Relaxed structures: CeRuSiH

One point defect at a time was put into CeRuSiH: H vacancy; Si vacancy; Ce vacancy. The perfect cell has 32 atoms. Its lattice was held, and the atoms relaxed.

A neutral H vacancy in CeRuSiH (P4/nmm), 32-atom cell, spin-polarized, relaxed in PBEsol:
{"group": "I-4m2", "cell": {"a": 8.257, "c": 14.062}, "sites": [["Ce", "8i", 0, 0.2499, 0.5846], ["Ce", "8i", 0, 0.257, 0.0873], ["H", "2b", 0, 0, 0.5], ["H", "4f", 0, 0.5, 0.501], ["H", "8g", 0.2489, 0.2489, 0], ["Ru", "2c", 0, 0.5, 0.25], ["Ru", "2d", 0, 0.5, 0.75], ["Ru", "4e", 0, 0, 0.2472], ["Ru", "8h", 0.2492, 0.2508, 0.75], ["Si", "8i", 0, 0.2474, 0.334], ["Si", "8i", 0, 0.2508, 0.8365]]}

A neutral Si vacancy in CeRuSiH (P4/nmm), 32-atom cell, spin-polarized, relaxed in PBEsol:
{"group": "I4mm", "cell": {"a": 8.257, "c": 14.062}, "sites": [["Ce", "2a", 0, 0, 0.1627], ["Ce", "2a", 0, 0, 0.6686], ["Ce", "4b", 0, 0.5, 0.1601], ["Ce", "8c", 0.2492, 0.2492, 0.3396], ["H", "8d", 0, 0.2468, 0.2519], ["H", "8d", 0, 0.2529, 0.7502], ["Ru", "8d", 0, 0.2431, 0.4962], ["Ru", "8d", 0, 0.2475, 0.0004], ["Si", "2a", 0, 0, 0.9112], ["Si", "4b", 0, 0.5, 0.4187], ["Si", "8c", 0.2485, 0.2485, 0.5828]]}

A neutral Ce vacancy in CeRuSiH (P4/nmm), 32-atom cell, spin-polarized, relaxed in PBEsol:
{"group": "I4mm", "cell": {"a": 8.257, "c": 14.062}, "sites": [["Ce", "2a", 0, 0, 0.6659], ["Ce", "4b", 0, 0.5, 0.1637], ["Ce", "8c", 0.2454, 0.2454, 0.3313], ["H", "8d", 0, 0.2505, 0.7494], ["H", "8d", 0, 0.2754, 0.2561], ["Ru", "8d", 0, 0.2465, 0.999], ["Ru", "8d", 0, 0.2484, 0.4999], ["Si", "2a", 0, 0, 0.4162], ["Si", "2a", 0, 0, 0.9128], ["Si", "4b", 0, 0.5, 0.4182], ["Si", "8c", 0.2487, 0.2487, 0.0833]]}
